Relaxed structures: HgCdSTe

Biaxial strain was applied to HgCdSTe in the (0001) plane. Positive strain is tensile. Indices refer to the conventional cell of the ordered crystal (R3m). The atoms and the rest of the lattice relaxed, so that the only stress is the imposed one.

HgCdSTe (R3m), relaxed in SG4 (VASP):
{"group": "R3m", "cell": {"a": 4.371, "c": 21.491}, "sites": [["Cd", "3a", 0, 0, 0.9912], ["Hg", "3a", 0, 0, 0.5075], ["S", "3a", 0, 0, 0.8744], ["Te", "3a", 0, 0, 0.3769]]}

HgCdSTe (R3m), relaxed in rev-vdW-DF2 (CP2K):
{"group": "R3m", "cell": {"a": 4.462, "c": 21.808}, "sites": [["Cd", "3a", 0, 0, 0.0085], ["Hg", "3a", 0, 0, 0.4924], ["S", "3a", 0, 0, 0.1254], ["Te", "3a", 0, 0, 0.6238]]}

HgCdSTe (R3m), -2% biaxial strain in the (0001) plane, relaxed in r2SCAN (VASP):
{"group": "R3m", "cell": {"a": 4.333, "c": 22.003}, "sites": [["Cd", "3a", 0, 0, 0.0096], ["Hg", "3a", 0, 0, 0.4941], ["S", "3a", 0, 0, 0.1242], ["Te", "3a", 0, 0, 0.6221]]}

HgCdSTe (R3m), -2% biaxial strain in the (0001) plane, relaxed in PBEsol (VASP):
{"group": "R3m", "cell": {"a": 4.287, "c": 21.844}, "sites": [["Cd", "3a", 0, 0, 0.0099], ["Hg", "3a", 0, 0, 0.4939], ["S", "3a", 0, 0, 0.1244], ["Te", "3a", 0, 0, 0.6219]]}

HgCdSTe (R3m), -2% biaxial strain in the (0001) plane, relaxed in SG4 (VASP):
{"group": "R3m", "cell": {"a": 4.284, "c": 21.861}, "sites": [["Cd", "3a", 0, 0, 0.9899], ["Hg", "3a", 0, 0, 0.5062], ["S", "3a", 0, 0, 0.8755], ["Te", "3a", 0, 0, 0.3783]]}

HgCdSTe (R3m), -2% biaxial strain in the (0001) plane, relaxed in rev-vdW-DF2 (CP2K):
{"group": "R3m", "cell": {"a": 4.373, "c": 22.191}, "sites": [["Cd", "3a", 0, 0, 0.9903], ["Hg", "3a", 0, 0, 0.5064], ["S", "3a", 0, 0, 0.8757], ["Te", "3a", 0, 0, 0.3776]]}

HgCdSTe (R3m), -1% biaxial strain in the (0001) plane, relaxed in r2SCAN (VASP):
{"group": "R3m", "cell": {"a": 4.378, "c": 21.815}, "sites": [["Cd", "3a", 0, 0, 0.0089], ["Hg", "3a", 0, 0, 0.4936], ["S", "3a", 0, 0, 0.1247], ["Te", "3a", 0, 0, 0.6228]]}

HgCdSTe (R3m), -1% biaxial strain in the (0001) plane, relaxed in PBEsol (VASP):
{"group": "R3m", "cell": {"a": 4.331, "c": 21.659}, "sites": [["Cd", "3a", 0, 0, 0.9908], ["Hg", "3a", 0, 0, 0.5068], ["S", "3a", 0, 0, 0.875], ["Te", "3a", 0, 0, 0.3774]]}

HgCdSTe (R3m), -1% biaxial strain in the (0001) plane, relaxed in SG4 (VASP):
{"group": "R3m", "cell": {"a": 4.327, "c": 21.675}, "sites": [["Cd", "3a", 0, 0, 0.9905], ["Hg", "3a", 0, 0, 0.5069], ["S", "3a", 0, 0, 0.8749], ["Te", "3a", 0, 0, 0.3776]]}

HgCdSTe (R3m), -1% biaxial strain in the (0001) plane, relaxed in rev-vdW-DF2 (CP2K):
{"group": "R3m", "cell": {"a": 4.417, "c": 21.996}, "sites": [["Cd", "3a", 0, 0, 0.0091], ["Hg", "3a", 0, 0, 0.4929], ["S", "3a", 0, 0, 0.1249], ["Te", "3a", 0, 0, 0.6231]]}

HgCdSTe (R3m), +1% biaxial strain in the (0001) plane, relaxed in r2SCAN (VASP):
{"group": "R3m", "cell": {"a": 4.466, "c": 21.457}, "sites": [["Cd", "3a", 0, 0, 0.0076], ["Hg", "3a", 0, 0, 0.4925], ["S", "3a", 0, 0, 0.1257], ["Te", "3a", 0, 0, 0.6242]]}

HgCdSTe (R3m), +1% biaxial strain in the (0001) plane, relaxed in PBEsol (VASP):
{"group": "R3m", "cell": {"a": 4.418, "c": 21.301}, "sites": [["Cd", "3a", 0, 0, 0.992], ["Hg", "3a", 0, 0, 0.5079], ["S", "3a", 0, 0, 0.8741], ["Te", "3a", 0, 0, 0.376]]}

HgCdSTe (R3m), +1% biaxial strain in the (0001) plane, relaxed in SG4 (VASP):
{"group": "R3m", "cell": {"a": 4.415, "c": 21.31}, "sites": [["Cd", "3a", 0, 0, 0.9918], ["Hg", "3a", 0, 0, 0.508], ["S", "3a", 0, 0, 0.8739], ["Te", "3a", 0, 0, 0.3762]]}

HgCdSTe (R3m), +1% biaxial strain in the (0001) plane, relaxed in rev-vdW-DF2 (CP2K):
{"group": "R3m", "cell": {"a": 4.507, "c": 21.625}, "sites": [["Cd", "3a", 0, 0, 0.9922], ["Hg", "3a", 0, 0, 0.5082], ["S", "3a", 0, 0, 0.8742], ["Te", "3a", 0, 0, 0.3755]]}

HgCdSTe (R3m), +2% biaxial strain in the (0001) plane, relaxed in r2SCAN (VASP):
{"group": "R3m", "cell": {"a": 4.51, "c": 21.284}, "sites": [["Cd", "3a", 0, 0, 0.993], ["Hg", "3a", 0, 0, 0.5079], ["S", "3a", 0, 0, 0.8739], ["Te", "3a", 0, 0, 0.3752]]}

HgCdSTe (R3m), +2% biaxial strain in the (0001) plane, relaxed in PBEsol (VASP):
{"group": "R3m", "cell": {"a": 4.462, "c": 21.12}, "sites": [["Cd", "3a", 0, 0, 0.9928], ["Hg", "3a", 0, 0, 0.5082], ["S", "3a", 0, 0, 0.8737], ["Te", "3a", 0, 0, 0.3753]]}

HgCdSTe (R3m), +2% biaxial strain in the (0001) plane, relaxed in SG4 (VASP):
{"group": "R3m", "cell": {"a": 4.458, "c": 21.127}, "sites": [["Cd", "3a", 0, 0, 0.9926], ["Hg", "3a", 0, 0, 0.5084], ["S", "3a", 0, 0, 0.8736], ["Te", "3a", 0, 0, 0.3755]]}

HgCdSTe (R3m), +2% biaxial strain in the (0001) plane, relaxed in rev-vdW-DF2 (CP2K):
{"group": "R3m", "cell": {"a": 4.551, "c": 21.437}, "sites": [["Cd", "3a", 0, 0, 0.9928], ["Hg", "3a", 0, 0, 0.5086], ["S", "3a", 0, 0, 0.8738], ["Te", "3a", 0, 0, 0.3748]]}

HgCdSTe (R3m), +2% biaxial strain in the (0001) plane, other dimensions held, relaxed in r2SCAN (VASP):
{"group": "R3m", "cell": {"a": 4.51, "c": 21.64}, "sites": [["Cd", "3a", 0, 0, 0.9925], ["Hg", "3a", 0, 0, 0.5071], ["S", "3a", 0, 0, 0.8748], ["Te", "3a", 0, 0, 0.3756]]}

HgCdSTe (R3m), +2% biaxial strain in the (0001) plane, other dimensions held, relaxed in PBEsol (VASP):
{"group": "R3m", "cell": {"a": 4.462, "c": 21.478}, "sites": [["Cd", "3a", 0, 0, 0.9922], ["Hg", "3a", 0, 0, 0.5074], ["S", "3a", 0, 0, 0.8745], ["Te", "3a", 0, 0, 0.3758]]}

HgCdSTe (R3m), +2% biaxial strain in the (0001) plane, other dimensions held, relaxed in SG4 (VASP):
{"group": "R3m", "cell": {"a": 4.458, "c": 21.491}, "sites": [["Cd", "3a", 0, 0, 0.9921], ["Hg", "3a", 0, 0, 0.5075], ["S", "3a", 0, 0, 0.8744], ["Te", "3a", 0, 0, 0.376]]}

HgCdSTe (R3m), +2% biaxial strain in the (0001) plane, other dimensions held, relaxed in rev-vdW-DF2 (CP2K):
{"group": "R3m", "cell": {"a": 4.551, "c": 21.808}, "sites": [["Cd", "3a", 0, 0, 0.9923], ["Hg", "3a", 0, 0, 0.5078], ["S", "3a", 0, 0, 0.8746], ["Te", "3a", 0, 0, 0.3753]]}
